Orthorhombic BaLa2Zn2 from first principles

This crystal was modelled from SrCa2Zn2 (Cmmm) by replacing Sr by Ba, then replacing Ca by La.

Method
Structure relaxed by r2SCAN in our DFT code. Relaxed separately: the hybrid HSE06 (our DFT code), PBEsol (our DFT code) and the machine-learned potential PET-OMat-S.

Computing times, on virtual CPUs of a shared AMD EPYC server
Method | k-points | One run
r2SCAN (our DFT code) | 9×9×9 | 1.7 min on 1 CPU
PBEsol (our DFT code) | 9×9×9 | 57 s on 1 CPU
r2SCAN+SOC (our DFT code) | 9×9×9 | 82 s on 4 CPUs
MS0 (VASP) | 9×9×9 | not given
HSE06 (our DFT code) | 7×7×7 | 40 s on 6 CPUs
HSE12s (our DFT code) | 7×7×7 | 46 s on 6 CPUs
PET-OMat-S | n/a | under 1 s on 1 CPU
One run is the wall time to compute the 5-atom cell from scratch, at fixed geometry with those k-points, plus any analysis of its bands, orbitals and charges, which differs between methods.

The cell's proportions changed by 25% as it relaxed. HSE06 tends to make a metal's bands too wide and its moments too large, so a GGA is often nearer to measurement. The density of states is a broadened average over interpolated bands, and can be 20% or more from the value at the Fermi level itself.

Properties
Formation energy (eV/atom): r2SCAN gives −0.152, HSE06 gives −0.147, PBEsol gives −0.120, PET-OMat-S gives −0.145
Volume per atom (Å³): r2SCAN gives 33.52, HSE06 gives 34.48, PBEsol gives 30.48, PET-OMat-S gives 33.70
Bulk modulus (GPa): HSE06 gives 18, PBEsol gives 24, PET-OMat-S gives 13
Density of states at E_F (states/eV per atom): r2SCAN gives 1.36, HSE06 gives 1.17, PBEsol gives 1.21
Shear modulus (GPa): HSE06 gives 11, PBEsol gives 14, PET-OMat-S gives 9
Debye temperature from elasticity (K): HSE06 gives 146, PBEsol gives 163, PET-OMat-S gives 132

It has no band gap in r2SCAN, and the states at the Fermi level are mainly La d. It has none in HSE06 or HSE12s either.

Stability
At 0 K, r2SCAN finds no imaginary vibration at the zone centre, though PET-OMat-S finds a vibration that is very soft or unstable.

Structure
data_BaLa2Zn2
_symmetry_space_group_name_H-M 'Cmmm'
_symmetry_Int_Tables_number 65
_cell_length_a 4.578
_cell_length_b 18.56
_cell_length_c 3.945
_cell_angle_alpha 90
_cell_angle_beta 90
_cell_angle_gamma 90
loop_
_atom_site_label
_atom_site_fract_x
_atom_site_fract_y
_atom_site_fract_z
La1 0 0.3431 0.5
Zn1 0 0.2084 0
Ba1 0 0 0